Relaxed structures: PbSnS3

In PbSnS3, one Sn atom in 8 was replaced by Al or Bi. All runs used one cell of 40 atoms, in which the atoms and the lattice relaxed.

PbSnS3 (Pnma), relaxed in r2SCAN+rVV10:
{"group": "Pnma", "cell": {"a": 8.777, "b": 3.812, "c": 14.059}, "sites": [["Pb", "4c", 0.0056, 0.75, 0.8272], ["S", "4c", 0.0183, 0.25, 0.3947], ["S", "4c", 0.1598, 0.25, 0.9928], ["S", "4c", 0.2148, 0.75, 0.2132], ["Sn", "4c", 0.1683, 0.25, 0.552]]}

PbSnS3 (Pnma), relaxed in rVV10:
{"group": "Pnma", "cell": {"a": 8.846, "b": 3.894, "c": 14.212}, "sites": [["Pb", "4c", 0.0133, 0.25, 0.8248], ["S", "4c", 0.0172, 0.75, 0.394], ["S", "4c", 0.1558, 0.75, 0.9922], ["S", "4c", 0.211, 0.25, 0.215], ["Sn", "4c", 0.1713, 0.75, 0.5525]]}

Al substituting for Sn in PbSnS3 (Pnma), 1 in 8, relaxed in r2SCAN+rVV10:
40
Lattice="0 -7.5805 0 8.6665 0 0.0006 0 3.7903 13.9966" pbc="T T T"
S 1.368 -6.633 0.119
S 1.398 -2.843 0.135
Al 5.791 -6.633 0.711
Sn 5.804 -2.843 0.725
S 4.254 -4.808 1.459
S 4.254 -0.877 1.459
Pb 0.035 -4.773 2.377
Pb 0.035 -0.913 2.377
S 6.753 -6.633 2.859
S 6.824 -2.843 3
S 2.495 -2.843 3.979
S 2.484 0.948 3.986
Pb 4.439 -4.744 4.484
Pb 4.439 -0.941 4.484
S 8.5 -4.738 5.513
S 8.5 -0.947 5.513
Sn 1.47 -2.843 6.256
Sn 1.466 0.948 6.268
S 5.688 -2.843 6.914
S 5.697 0.948 6.899
S 2.978 -4.737 7.088
S 2.978 -0.948 7.088
Sn 7.203 -4.734 7.736
Sn 7.203 -0.951 7.736
S 0.172 -2.843 8.488
S 0.166 0.948 8.493
Pb 4.218 0.948 9.423
Pb 4.23 -2.843 9.513
S 6.171 -4.746 10.009
S 6.171 -0.939 10.009
S 1.834 -0.946 11.037
S 1.834 2.841 11.037
Pb 8.541 -2.843 11.618
Pb 8.558 0.948 11.685
S 4.507 0.948 12.507
S 4.556 -2.843 12.587
Sn 2.914 -0.964 13.289
Sn 2.914 2.859 13.289
S 7.246 -1.016 13.898
S 7.246 2.911 13.898

Al substituting for Sn in PbSnS3 (Pnma), 1 in 8, relaxed in rVV10:
40
Lattice="0 -7.7438 0 8.6861 0 -0.0122 -0.0209 3.8719 14.2122" pbc="T T T"
S 1.326 -6.776 0.123
S 1.354 -2.904 0.134
Al 5.831 -6.776 0.73
Sn 5.858 -2.904 0.741
S 4.278 -4.925 1.472
S 4.278 -0.883 1.472
Pb 0.114 -4.879 2.481
Pb 0.114 -0.929 2.481
S 6.783 -6.776 2.901
S 6.866 -2.904 3.061
S 2.524 -2.904 4.007
S 2.512 0.968 4.019
Pb 4.526 -4.847 4.511
Pb 4.526 -0.96 4.511
S 8.501 -4.841 5.578
S 8.501 -0.967 5.578
Sn 1.49 -2.904 6.325
Sn 1.484 0.968 6.344
S 5.645 -2.904 7.015
S 5.654 0.968 7.002
S 3.012 -4.838 7.194
S 3.012 -0.97 7.194
Sn 7.177 -4.836 7.863
Sn 7.177 -0.972 7.863
S 0.164 -2.904 8.62
S 0.157 0.968 8.629
Pb 4.125 0.968 9.604
Pb 4.141 -2.904 9.691
S 6.139 -4.849 10.182
S 6.139 -0.959 10.182
S 1.799 -0.967 11.177
S 1.799 2.903 11.177
Pb 8.456 -2.904 11.709
Pb 8.484 0.968 11.791
S 4.505 0.968 12.696
S 4.556 -2.904 12.791
Sn 2.871 -0.979 13.479
Sn 2.871 2.915 13.479
S 7.276 -1.061 14.096
S 7.276 2.997 14.096

Bi substituting for Sn in PbSnS3 (Pnma), 1 in 8, spin-polarized, relaxed in r2SCAN+rVV10:
40
Lattice="0 -7.6781 0 8.7655 0 0.0343 0.0512 3.8391 14.0928" pbc="T T T"
S 1.399 -6.718 0.1
S 1.394 -2.879 0.063
Bi 5.884 -6.718 0.804
Sn 5.849 -2.879 0.756
S 4.149 -4.693 1.507
S 4.149 -1.066 1.507
Pb 0.098 -4.77 2.46
Pb 0.098 -0.988 2.46
S 6.891 -2.879 3.03
S 7.015 -6.718 3.179
S 2.542 -2.879 4.09
S 2.538 0.96 4.06
Pb 4.467 -4.797 4.65
Pb 4.467 -0.962 4.65
S 8.65 -4.788 5.606
S 8.65 -0.97 5.606
Sn 1.504 0.96 6.323
Sn 1.511 -2.879 6.351
S 5.813 -2.879 6.951
S 5.808 0.96 6.96
S 3.013 -4.807 7.166
S 3.013 -0.952 7.166
Sn 7.305 -4.796 7.796
Sn 7.305 -0.963 7.796
S 0.169 -2.879 8.537
S 0.171 0.96 8.517
Pb 4.331 -2.879 9.517
Pb 4.349 0.96 9.493
S 6.273 -4.796 10.057
S 6.273 -0.962 10.057
S 1.891 -0.955 11.077
S 1.891 2.874 11.077
Pb 8.756 -2.879 11.696
Pb 8.718 0.96 11.671
S 4.52 -2.879 12.517
S 4.593 0.96 12.598
Sn 2.951 -0.958 13.333
Sn 2.951 2.877 13.333
S 7.493 -0.862 14.013
S 7.493 2.782 14.013

Bi substituting for Sn in PbSnS3 (Pnma), 1 in 8, spin-polarized, relaxed in rVV10:
40
Lattice="0 -7.841 0 8.7999 0 0.0495 0.0751 3.9205 14.2787" pbc="T T T"
S 1.362 -6.861 0.11
S 1.351 -2.94 0.058
Bi 5.918 -6.861 0.849
Sn 5.906 -2.94 0.788
S 4.169 -4.771 1.549
S 4.169 -1.11 1.549
Pb 0.176 -4.88 2.529
Pb 0.176 -1 2.529
S 6.964 -2.94 3.109
S 7.077 -6.861 3.272
S 2.602 -2.94 4.124
S 2.607 0.98 4.089
Pb 4.585 -4.896 4.676
Pb 4.585 -0.984 4.676
S 8.707 -4.89 5.687
S 8.707 -0.991 5.687
Sn 1.561 -2.94 6.429
Sn 1.556 0.98 6.398
S 5.808 -2.94 7.045
S 5.799 0.98 7.062
S 3.084 -4.91 7.268
S 3.084 -0.971 7.268
Sn 7.317 -4.898 7.921
Sn 7.317 -0.983 7.921
S 0.179 0.98 8.635
S 0.177 -2.94 8.66
Pb 4.268 -2.94 9.688
Pb 4.297 0.98 9.673
S 6.27 -4.894 10.225
S 6.27 -0.986 10.225
S 1.878 -0.976 11.199
S 1.878 2.936 11.199
Pb 8.727 -2.94 11.831
Pb 8.686 0.98 11.802
S 4.555 -2.94 12.676
S 4.631 0.98 12.757
Sn 2.962 -0.979 13.498
Sn 2.962 2.939 13.498
S 7.587 -0.88 14.204
S 7.587 2.84 14.204
